Hf3Ge2SiN8 (R3m)

This crystal was modelled from Sn3Ge2SiN8 (R3m; itself made from Ge3N4 by substitution) by replacing Sn by Hf.

VASP relaxed the cell in r2SCAN, with PBE PAW potentials (N, Si, Ge_d, Hf_pv), a 520 eV cutoff, Gaussian smearing of 0.1 eV. That geometry also served for the hybrid HSE06 (VASP). A copy was also relaxed with PBEsol (Quantum ESPRESSO).

Computing times, on virtual CPUs of a shared Intel Xeon server
Method | k-points | One run
r2SCAN (VASP) | 6×6×6 | not given
r2SCAN (GPAW) | 6×6×6 | 6 min on 8 CPUs
PBEsol (Quantum ESPRESSO) | 6×6×6 | not given
SCAN (VASP) | 6×6×6 | not given
HSE06 (VASP) | 6×6×6 | not given
One run is the wall time to compute the 14-atom cell from scratch, at fixed geometry with those k-points, plus any analysis of its bands, orbitals and charges, which differs between methods. HSE06 (VASP) takes its exact exchange from every second k-point along each axis.

A machine-learned potential finds that this structure, once disturbed, distorts and gains at least 38 meV per atom. The density of states is a broadened average over interpolated bands, and can be 20% or more from the value at the Fermi level itself.

The crystal is trigonal (R3m). Its primitive cell in fractional coordinates:
a, b, c = 6.044, 6.044, 6.044 Å; α, β, γ = 60.82°, 60.82°, 60.82°
N 0.8744 0.8744 0.8744
N 0.3632 0.888 0.3632
N 0.3632 0.3632 0.888
N 0.888 0.3632 0.3632
N 0.8696 0.8696 0.3875
N 0.3875 0.8696 0.8696
N 0.3727 0.3727 0.3727
N 0.8696 0.3875 0.8696
Si 0.7536 0.7536 0.7536
Ge 0.1276 0.1276 0.1276
Ge 0.4984 0.4984 0.4984
Hf 0.1263 0.1263 0.6295
Hf 0.6295 0.1263 0.1263
Hf 0.1263 0.6295 0.1263

Method | Band gap (eV) | Formation energy (eV/atom) | Volume per atom (Å³) | Density of states within 0.4 eV of E_F (states/eV per atom)
r2SCAN | 0.14 | −1.027 | 11.36 | n/a
HSE06 | 0.89 | n/a | n/a | n/a
PBEsol | 0.00 | −0.946 | 11.35 | 0.11

In GPAW, r2SCAN gives a formation energy of −0.930 eV/atom.

At 0 K, the machine-learned potential SevenNet-0 finds no imaginary vibration at the zone centre.